Orthorhombic Mg8Pd2Sn3 from first principles

The starting structure is a calculated one from the Alexandria database (agm005645831).

We optimised the atoms and lattice with plane-wave r2SCAN in our DFT code, keeping the symmetry. For comparison we relaxed it with PBEsol (our DFT code) and the machine-learned potential PET-OMat-S.

Computing times, on virtual CPUs of a shared AMD EPYC server
Method | k-points | One run
r2SCAN (our DFT code) | 4×4×7 | 1.7 min on 1 CPU
r2SCAN (VASP) | 4×4×7 | not given
PBEsol (our DFT code) | 4×4×7 | 69 s on 1 CPU
OFR2 (VASP) | 4×4×7 | not given
r2SCAN+rVV10 (VASP) | 4×4×7 | not given
HSE06 (our DFT code) | 4×4×7 | 64 s on 8 CPUs
PET-OMat-S | n/a | under 1 s on 1 CPU
One run is the wall time to compute the 13-atom cell from scratch, at fixed geometry with those k-points, plus any analysis of its bands, orbitals and charges, which differs between methods.

The density of states is a broadened average over interpolated bands, and can be 20% or more from the value at the Fermi level itself.

The crystal is orthorhombic (Cmmm). Its primitive cell in extended XYZ format, in Å:
13
Lattice="4.4095 -6.8529 0 4.4095 6.8529 0 0 0 4.7837" pbc="T T T"
Mg 4.409 -4.466 0
Mg 4.409 4.466 0
Mg 4.409 -1.673 0
Mg 4.409 1.673 0
Mg 1.893 1.923 2.392
Mg 6.926 -1.923 2.392
Mg 1.893 -1.923 2.392
Mg 6.926 1.923 2.392
Pd 4.409 -2.971 2.392
Pd 4.409 2.971 2.392
Sn 4.409 0 2.392
Sn 1.741 0 0
Sn 7.078 0 0

Formation energy (eV/atom): r2SCAN gives −0.282, PBEsol gives −0.295, PET-OMat-S gives −0.289
Volume per atom (Å³): r2SCAN gives 22.24, PBEsol gives 21.94, PET-OMat-S gives 22.72
Bulk modulus (GPa): PBEsol gives 53
Density of states within 0.4 eV of E_F (states/eV per atom): r2SCAN gives 0.30, PBEsol gives 0.33
Shear modulus (GPa): PBEsol gives 22
Debye temperature from elasticity (K): PBEsol gives 263
Highest phonon at Γ (cm⁻¹): PBEsol gives 317, PET-OMat-S gives 305

It has no band gap in r2SCAN. It has none in HSE06 either.

At 0 K, PET-OMat-S finds almost no stiffness against one strain.